Relaxed structures: ZrTi3O8

Biaxial strain was applied to ZrTi3O8 in the (100) plane. Positive strain is tensile. Indices refer to the conventional cell of the ordered crystal (C222). On the tetragonal axes of the simpler crystal in which Ti and Zr aren't told apart, (100) is of the type {110}. The atoms and the rest of the lattice relaxed, so that the only stress is the imposed one.

ZrTi3O8 (C222), -2.4% biaxial strain in the (100) plane, relaxed in PBEsol (VASP):
{"group": "C222", "cell": {"a": 5.555, "b": 9.656, "c": 5.284}, "sites": [["O", "4g", 0, 0.2109, 0], ["O", "4h", 0, 0.2832, 0.5], ["O", "8l", 0.2417, 0.0471, 0.7594], ["Ti", "2a", 0, 0, 0], ["Ti", "4k", 0.25, 0.25, 0.7555], ["Zr", "2c", 0, 0.5, 0.5]]}

ZrTi3O8 (C222), -1.2% biaxial strain in the (100) plane, relaxed in PBEsol (VASP):
{"group": "C222", "cell": {"a": 5.48, "b": 9.775, "c": 5.349}, "sites": [["O", "4g", 0, 0.2097, 0], ["O", "4h", 0, 0.2849, 0.5], ["O", "8l", 0.242, 0.0485, 0.7599], ["Ti", "2a", 0, 0, 0], ["Ti", "4k", 0.25, 0.25, 0.7554], ["Zr", "2c", 0, 0.5, 0.5]]}

ZrTi3O8 (C222), +1.2% biaxial strain in the (100) plane, relaxed in PBEsol (VASP):
{"group": "C222", "cell": {"a": 5.33, "b": 10.012, "c": 5.479}, "sites": [["O", "4g", 0, 0.2073, 0], ["O", "4h", 0, 0.2883, 0.5], ["O", "8l", 0.2426, 0.0512, 0.7608], ["Ti", "2a", 0, 0, 0], ["Ti", "4k", 0.25, 0.25, 0.7554], ["Zr", "2c", 0, 0.5, 0.5]]}

ZrTi3O8 (C222), +2.4% biaxial strain in the (100) plane, relaxed in PBEsol (VASP):
{"group": "C222", "cell": {"a": 5.256, "b": 10.131, "c": 5.544}, "sites": [["O", "4g", 0, 0.2062, 0], ["O", "4h", 0, 0.29, 0.5], ["O", "8l", 0.2429, 0.0524, 0.7612], ["Ti", "2a", 0, 0, 0], ["Ti", "4k", 0.25, 0.25, 0.7554], ["Zr", "2c", 0, 0.5, 0.5]]}

ZrTi3O8 (C222), +2.4% biaxial strain in the (100) plane, other dimensions held, relaxed in PBEsol (VASP):
{"group": "C222", "cell": {"a": 5.405, "b": 10.131, "c": 5.544}, "sites": [["O", "4g", 0, 0.2063, 0], ["O", "4h", 0, 0.2899, 0.5], ["O", "8l", 0.2424, 0.0521, 0.7608], ["Ti", "2a", 0, 0, 0], ["Ti", "4k", 0.25, 0.25, 0.7557], ["Zr", "2c", 0, 0.5, 0.5]]}
